Computed properties of Mg2Pt3Zn (R-3m)

This crystal was modelled from Mg2Cu3Zn (R-3m; itself made from MgCu2 by substitution) by replacing Cu by Pt.

How was it computed?
Structure relaxed by PBE in the program Quantum ESPRESSO. Relaxed separately: the machine-learned potential MACE-MPA-0.

Computing times, on virtual CPUs of a shared server
Method | k-points | One run
PBE (Quantum ESPRESSO) | 9×9×9 | 90 s on 8 CPUs
MACE-MPA-0 | n/a | under 1 s on 1 CPU
One run is the wall time to compute the 6-atom cell from scratch, at fixed geometry with those k-points, plus any analysis of its bands, orbitals and charges, which differs between methods.

The density of states is a broadened average over interpolated bands, and can be 20% or more from the value at the Fermi level itself.

Where are the atoms?
Trigonal, R-3m (No. 166, hexagonal axes), with a = 5.460 Å, c = 11.804 Å
Mg 6c (0, 0, 0.3740)
Pt 9d (0, 1/2, 1/2)
Zn 3a (0, 0, 0)

What does the calculation predict?
Property | Method and value
Formation energy (eV/atom) | PBE gives −0.657, MACE-MPA-0 gives −0.666
Volume per atom (Å³) | PBE gives 16.93, MACE-MPA-0 gives 16.87
Bulk modulus (GPa) | MACE-MPA-0 gives 126
Density of states at E_F (states/eV per atom) | PBE gives 0.42
Highest phonon at Γ (cm⁻¹) | MACE-MPA-0 gives 296

It has no band gap in PBE, and the states at the Fermi level are mainly Pt d and Pt p.

What is known of its stability?
At 0 K, local-orbital PBE in the program SIESTA finds it unstable, with imaginary vibration at the zone centre (down to 25i cm⁻¹).